Relaxed structures from a DFT study of Au on Si's site in Si3N4 (P63/m); Au relaxed off the site

They can include metastable forms, forms that only their symmetry keeps from distorting, and reference structures, such as a clean host or a free molecule. Many lattices were held, and may come from another functional.

A supercell with the defect (1 Au, 48 N and 35 Si atoms, charge -3), relaxed in r2SCAN:
84
Lattice="3.8027 -6.5864 5.8111 -7.6053 0 5.8111 -3.8027 -6.5864 -5.8111" pbc="T T T"
N -2.862 -8.64 -2.217
N -6.276 -6.442 -2.155
N -2.384 -4.578 -2.175
N -1.632 -10.68 -1.104
Si -3.496 -9.36 -0.745
N -5.154 -8.592 -0.73
N -8.996 -6.789 -0.744
N -1.455 -6.764 -0.725
Si -6.18 -5.441 -0.747
Si -1.587 -5.054 -0.721
N -4.757 -4.464 -0.686
N -1.381 -1.958 -0.733
Au -0.208 -10.991 0.339
N -7.599 -8.763 0.705
N -2.812 -8.734 0.729
Si -5.988 -8.116 0.711
Si -8.973 -7.705 0.728
Si -1.359 -7.748 0.736
N -6.176 -6.384 0.73
N -2.39 -4.583 0.744
Si -3.986 -3.926 0.731
N -3.813 -2.208 0.725
Si -2.235 -1.501 0.712
N 0.028 -8.593 0.768
N -3.864 -10.992 2.143
Si -2.464 -12.024 2.208
Si -3.591 -9.284 2.161
N -5.187 -8.564 2.183
N -8.972 -6.788 2.198
N -1.471 -6.769 2.198
Si -6.18 -5.445 2.188
Si 1.42 -5.396 2.194
Si -9.108 -5.056 2.212
Si -1.58 -5.06 2.196
N -4.791 -4.424 2.172
N 0.01 -4.365 2.205
Si -7.388 -2.674 2.188
Si 0.198 -2.637 2.171
N -1.402 -1.971 2.158
N -7.511 -4.387 2.274
N -1.159 -11.055 2.386
N -6.237 -11.206 3.606
Si -0.219 -10.535 3.611
N -7.611 -8.755 3.63
N -2.806 -8.751 3.618
Si -6.017 -8.115 3.648
Si 1.566 -8.129 3.608
Si -1.392 -7.764 3.61
Si -8.999 -7.729 3.647
N -6.158 -6.379 3.648
N 1.346 -6.418 3.605
N -2.472 -4.627 3.624
Si -4.027 -3.899 3.62
N -6.578 -2.159 3.64
N -3.806 -2.203 3.608
Si -2.204 -1.545 3.649
Si -5.173 -1.147 3.628
Si -7.86 -10.475 3.711
N -0.015 -8.804 3.666
N -3.727 -10.978 4.997
Si 1.223 -5.434 5.041
Si -5.346 -11.632 5.072
Si -3.593 -9.268 5.069
N -5.156 -8.539 5.087
N -1.469 -6.825 5.078
Si -6.206 -5.415 5.097
Si -1.707 -5.109 5.088
N -7.595 -4.376 5.112
N -4.839 -4.357 5.063
N -0.175 -4.436 5.109
Si -7.397 -2.654 5.086
N -2.782 -8.789 6.536
Si -6.037 -8.084 6.546
Si -1.392 -7.763 6.529
N 1.307 -6.386 6.522
N -6.082 -6.315 6.544
N -2.514 -4.668 6.532
Si -4.043 -3.887 6.537
N -6.589 -2.137 6.532
N -5.854 -11.135 6.57
N -5.14 -8.527 7.998
N -1.435 -6.807 7.974
Si -1.637 -5.076 7.97
N -4.809 -4.365 7.977

A supercell with the defect (1 Au, 120 N and 89 Si atoms, charge -3), relaxed in r2SCAN:
210
Lattice="0 -13.1728 0 -11.408 -6.5864 0 0 0 -14.5277" pbc="T T T"
Au -0.245 -10.963 -14.233
N -9.703 -17.747 -13.771
N -6.575 -15.389 -13.797
N -11.374 -15.177 -13.772
Si -9.832 -14.674 -13.795
Si -5.196 -14.349 -13.795
N -2.498 -12.967 -13.804
N -9.878 -12.9 -13.799
N -6.346 -11.269 -13.775
Si -7.863 -10.465 -13.79
N -7.595 -8.764 -13.803
N -10.385 -8.734 -13.797
N -2.804 -8.734 -13.797
Si -5.973 -8.128 -13.832
Si -8.97 -7.708 -13.801
Si -1.357 -7.749 -13.799
N -6.163 -6.39 -13.809
N -2.4 -4.585 -13.802
Si -3.989 -3.918 -13.805
N -3.805 -2.203 -13.801
Si -2.224 -1.491 -13.8
Si -5.437 -11.667 -12.352
Si -3.58 -9.28 -12.369
N -4.773 -4.441 -12.352
Si -9.125 -18.237 -12.319
Si -7.388 -15.857 -12.337
N -8.938 -15.11 -12.336
N -5.244 -13.395 -12.345
Si -10.019 -11.999 -12.35
Si -2.462 -12.013 -12.315
N -3.869 -10.987 -12.347
N -8.66 -10.928 -12.318
Si -11.201 -9.243 -12.349
N -5.185 -8.578 -12.35
N -8.979 -6.804 -12.318
N -1.467 -6.768 -12.33
Si -6.18 -5.448 -12.35
Si -1.59 -5.064 -12.345
N -7.522 -4.4 -12.263
N -0.002 -4.375 -12.342
N -1.378 -1.945 -12.343
N -1.147 -11.05 -12.156
N -10.004 -17.776 -10.882
N -6.573 -15.355 -10.878
Si -9.823 -14.702 -10.913
Si -5.182 -14.331 -10.89
N -9.998 -12.961 -10.897
N -2.503 -13.008 -10.855
N -6.257 -11.224 -10.882
Si -7.822 -10.488 -10.881
Si -0.225 -10.523 -10.918
N -10.395 -8.752 -10.884
N -7.599 -8.781 -10.863
N 0 -8.787 -10.858
N -2.804 -8.747 -10.894
Si -6.002 -8.119 -10.905
Si -1.382 -7.753 -10.914
Si -8.98 -7.745 -10.885
N -6.161 -6.395 -10.889
N -2.411 -4.591 -10.883
Si -4.003 -3.923 -10.896
N -3.812 -2.214 -10.89
Si -2.23 -1.522 -10.887
Si -3.588 -9.263 -9.454
Si -9.195 -18.233 -9.442
Si -7.393 -15.849 -9.442
N -8.972 -15.133 -9.441
N -5.222 -13.38 -9.433
Si -10.028 -12.023 -9.446
Si -2.407 -12.016 -9.445
Si -5.389 -11.655 -9.443
N -11.405 -10.976 -9.432
N -8.631 -10.994 -9.429
N -3.801 -10.978 -9.432
N -0.996 -11.018 -9.4
Si -11.203 -9.259 -9.44
N -5.181 -8.574 -9.44
N -9.007 -6.792 -9.431
N -1.409 -6.794 -9.444
Si -6.218 -5.437 -9.447
Si -1.586 -5.074 -9.445
N -7.594 -4.396 -9.417
N -4.811 -4.422 -9.44
N -1.378 -1.97 -9.433
N -10.014 -17.781 -7.981
N -11.402 -15.37 -7.974
N -6.582 -15.35 -7.985
Si -9.813 -14.696 -7.993
Si -5.185 -14.327 -7.988
N -9.998 -12.968 -7.988
N -2.4 -12.963 -7.974
N -6.229 -11.206 -7.985
Si -7.813 -10.502 -7.987
Si -0.201 -10.506 -7.98
N -10.393 -8.757 -7.985
N -7.607 -8.786 -7.984
N -2.785 -8.756 -7.995
Si -6.013 -8.114 -7.998
Si -8.985 -7.742 -7.989
Si -1.375 -7.746 -7.998
N -6.185 -6.388 -7.991
N -2.422 -4.615 -7.99
Si -4.006 -3.912 -7.994
N -3.802 -2.195 -7.986
Si -2.213 -1.507 -7.985
Si -9.18 -18.236 -6.542
Si -7.39 -15.847 -6.536
N -8.97 -15.135 -6.535
N -5.213 -13.377 -6.534
Si -10.026 -12.02 -6.537
Si -2.409 -12.012 -6.525
Si -5.388 -11.651 -6.532
N -11.405 -10.974 -6.538
N -8.622 -11.003 -6.538
N -3.798 -10.974 -6.531
N -1.005 -11 -6.527
Si -11.203 -9.256 -6.534
Si -3.59 -9.257 -6.546
N -5.182 -8.565 -6.546
N -9.007 -6.791 -6.54
N -1.403 -6.791 -6.545
Si -6.213 -5.435 -6.541
Si -1.588 -5.07 -6.541
N -7.587 -4.392 -6.543
N -4.811 -4.413 -6.54
N -1.378 -1.963 -6.531
N -10.004 -17.778 -5.104
N -11.401 -15.369 -5.097
N -3.801 -15.363 -5.085
N -6.581 -15.348 -5.086
Si -9.813 -14.694 -5.077
Si -5.184 -14.323 -5.079
N -9.996 -12.965 -5.085
N -2.398 -12.956 -5.072
N -6.23 -11.207 -5.081
Si -7.816 -10.5 -5.086
Si -0.19 -10.508 -5.075
N -7.614 -8.785 -5.107
N -10.396 -8.75 -5.087
N -2.788 -8.744 -5.103
Si -6.023 -8.114 -5.094
Si -8.987 -7.739 -5.088
Si -1.372 -7.741 -5.087
N -6.184 -6.388 -5.094
N -2.421 -4.607 -5.095
Si -4.006 -3.908 -5.086
Si -2.212 -1.501 -5.076
N -0.965 -11.025 -3.652
N -5.207 -8.589 -3.66
N -1.39 -6.771 -3.655
N -7.589 -4.398 -3.666
Si -9.192 -18.232 -3.639
Si -7.397 -15.853 -3.632
N -8.972 -15.13 -3.63
N -5.212 -13.376 -3.631
Si -10.031 -12.015 -3.628
Si -2.388 -11.992 -3.602
Si -5.388 -11.647 -3.617
N -11.404 -10.965 -3.643
N -8.647 -10.974 -3.648
N -3.794 -10.961 -3.614
Si -11.197 -9.25 -3.628
Si -3.601 -9.232 -3.645
N -9.004 -6.791 -3.646
Si -6.214 -5.441 -3.634
Si -1.584 -5.058 -3.64
N -4.808 -4.42 -3.64
N -1.376 -1.967 -3.631
N -10.005 -17.768 -2.209
N -6.579 -15.36 -2.196
Si -9.825 -14.692 -2.159
Si -5.193 -14.338 -2.181
N -9.986 -12.95 -2.176
N -2.449 -13.003 -2.189
N -6.301 -11.248 -2.197
Si -7.84 -10.472 -2.192
N -7.593 -8.771 -2.206
N -0.009 -8.75 -2.212
N -10.389 -8.744 -2.183
N -2.865 -8.621 -2.241
Si -5.975 -8.129 -2.165
Si -8.972 -7.732 -2.184
Si -1.397 -7.718 -2.182
N -6.156 -6.398 -2.193
N -2.409 -4.588 -2.195
Si -4.002 -3.92 -2.183
N -3.812 -2.207 -2.181
Si -2.223 -1.527 -2.175
Si -0.251 -10.478 -2.09
N -1.695 -10.628 -1.126
Si -2.591 -12.013 -0.755
Si -3.445 -9.389 -0.757
N -7.533 -4.396 -0.808
Si -9.151 -18.22 -0.735
Si -7.392 -15.857 -0.732
N -8.946 -15.112 -0.731
N -5.279 -13.413 -0.724
Si -10.014 -11.997 -0.72
Si -5.534 -11.696 -0.71
N -11.404 -10.959 -0.731
N -4.001 -11.033 -0.687
N -8.653 -10.928 -0.741
Si -11.196 -9.242 -0.721
N -5.14 -8.603 -0.739
N -8.983 -6.792 -0.747
N -1.454 -6.762 -0.74
Si -6.188 -5.443 -0.739
Si -1.585 -5.061 -0.731
N -4.778 -4.435 -0.729
N -1.378 -1.96 -0.722

A supercell with the defect (1 Au, 48 N and 35 Si atoms, charge -3), relaxed in HSE06:
84
Lattice="3.7991 -6.5802 5.8041 -7.5982 0 5.8041 -3.7991 -6.5802 -5.8041" pbc="T T T"
N -2.847 -8.654 -2.201
N -6.273 -6.437 -2.154
N -2.381 -4.573 -2.169
N -1.54 -10.745 -1.097
Si -3.529 -9.32 -0.735
N -5.16 -8.573 -0.728
N -8.988 -6.776 -0.741
N -1.453 -6.757 -0.724
Si -6.173 -5.432 -0.75
Si -1.583 -5.047 -0.719
N -4.748 -4.462 -0.679
N -1.375 -1.954 -0.732
Au -0.176 -10.997 0.414
N -7.594 -8.751 0.701
N -2.809 -8.724 0.724
Si -5.988 -8.101 0.717
Si -8.965 -7.691 0.729
Si -1.355 -7.74 0.734
N -6.172 -6.374 0.729
N -2.383 -4.574 0.744
Si -3.978 -3.92 0.732
N -3.805 -2.204 0.728
Si -2.227 -1.499 0.712
N 0.031 -8.581 0.766
N -3.868 -10.979 2.137
Si -2.472 -12.01 2.205
Si -5.439 -11.647 2.156
Si -3.581 -9.276 2.161
N -5.178 -8.554 2.179
N -8.964 -6.782 2.202
N -1.471 -6.76 2.194
Si -6.167 -5.439 2.189
Si 1.42 -5.396 2.187
Si -1.574 -5.053 2.192
Si -9.085 -5.048 2.218
N -4.776 -4.424 2.17
N 0.014 -4.364 2.199
Si -7.375 -2.67 2.187
Si 0.205 -2.641 2.172
N -1.393 -1.967 2.159
N -7.49 -4.38 2.29
N -1.189 -11.022 2.407
N -6.238 -11.196 3.605
Si -0.219 -10.522 3.613
N -7.598 -8.75 3.622
N -2.802 -8.731 3.614
Si -6.006 -8.109 3.645
Si 1.566 -8.123 3.602
Si -1.384 -7.751 3.606
Si -8.985 -7.726 3.648
N -6.148 -6.376 3.644
N 1.33 -6.418 3.593
N -2.457 -4.612 3.621
Si -4.017 -3.895 3.613
N -6.569 -2.152 3.639
N -3.804 -2.2 3.602
Si -2.207 -1.541 3.638
Si -5.167 -1.14 3.627
Si -7.848 -10.469 3.673
N -0.013 -8.795 3.667
N -3.719 -10.964 4.976
Si 1.239 -5.43 5.029
N -4.832 -4.353 5.05
Si -5.341 -11.612 5.07
Si -3.585 -9.257 5.063
N -5.146 -8.531 5.081
N -1.456 -6.809 5.072
Si -6.199 -5.411 5.089
Si -1.685 -5.093 5.081
N -7.585 -4.371 5.109
N -0.149 -4.416 5.096
Si -7.386 -2.652 5.081
N -2.773 -8.779 6.528
Si -6.027 -8.079 6.538
Si -1.385 -7.751 6.522
N 1.308 -6.379 6.514
N -6.07 -6.311 6.532
N -2.504 -4.653 6.518
Si -4.037 -3.879 6.516
N -6.58 -2.135 6.528
N -5.803 -11.106 6.571
N -4.805 -4.359 7.948
N -5.13 -8.518 7.99
N -1.434 -6.796 7.965

A supercell with the defect (1 Au, 48 N and 35 Si atoms, charge -3), relaxed in PBEsol:
84
Lattice="3.8129 -6.6042 5.8211 -7.6259 0 5.8211 -3.8129 -6.6042 -5.8211" pbc="T T T"
N -2.861 -8.627 -2.234
N -6.286 -6.472 -2.157
N -2.393 -4.578 -2.181
N -1.721 -10.635 -1.099
Si -3.412 -9.437 -0.758
N -5.131 -8.642 -0.731
N -9.01 -6.798 -0.747
N -1.442 -6.766 -0.724
Si -6.2 -5.469 -0.745
Si -1.591 -5.052 -0.723
N -4.778 -4.475 -0.694
N -1.371 -1.974 -0.733
Au -0.267 -10.947 0.316
N -7.607 -8.787 0.708
N -2.801 -8.745 0.736
Si -5.977 -8.159 0.702
Si -1.351 -7.754 0.74
Si -8.975 -7.718 0.727
N -6.186 -6.417 0.73
N -2.401 -4.587 0.747
Si -4.008 -3.936 0.733
N -3.82 -2.217 0.725
Si -2.232 -1.524 0.716
N 0.034 -8.626 0.773
Si -2.468 -12.071 2.214
Si -5.453 -11.683 2.167
N -3.864 -11.024 2.152
Si -3.582 -9.311 2.162
N -5.187 -8.599 2.19
N -8.979 -6.787 2.193
N -1.457 -6.773 2.205
Si -6.209 -5.471 2.189
Si 1.424 -5.411 2.209
Si -9.15 -5.053 2.202
Si -1.583 -5.057 2.204
N -4.82 -4.435 2.177
N 0.016 -4.371 2.218
Si -7.39 -2.683 2.19
Si 0.218 -2.638 2.172
N -1.395 -1.991 2.161
N -7.543 -4.399 2.259
N -1.147 -11.094 2.363
N -6.26 -11.226 3.619
Si -0.226 -10.56 3.613
N -7.628 -8.769 3.638
N -2.796 -8.778 3.625
Si 1.584 -8.16 3.617
Si -1.384 -7.777 3.617
Si -9.01 -7.726 3.648
N 1.377 -6.437 3.625
N -2.489 -4.638 3.632
Si -4.05 -3.906 3.63
N -6.575 -2.167 3.643
N -3.804 -2.21 3.615
Si -5.165 -1.143 3.633
Si -7.894 -10.488 3.745
N -0.008 -8.825 3.672
Si -6.023 -8.144 3.653
N -6.175 -6.402 3.656
Si -2.184 -1.569 3.666
N -3.74 -11.011 5.018
Si -5.365 -11.655 5.079
Si -3.587 -9.295 5.08
N -5.157 -8.564 5.099
N -1.472 -6.84 5.087
Si 1.221 -5.461 5.065
Si -6.228 -5.436 5.11
Si -1.728 -5.12 5.103
N -0.186 -4.47 5.136
N -7.611 -4.384 5.12
N -4.861 -4.367 5.081
Si -7.396 -2.662 5.093
N -2.773 -8.812 6.548
Si -1.383 -7.776 6.542
N 1.315 -6.42 6.54
N -6.586 -2.138 6.54
N -5.94 -11.166 6.568
Si -6.041 -8.109 6.559
N -6.096 -6.337 6.565
N -2.535 -4.683 6.554
Si -4.064 -3.893 6.562
N -5.141 -8.555 8.012
N -1.428 -6.815 7.988
N -4.827 -4.37 8.014
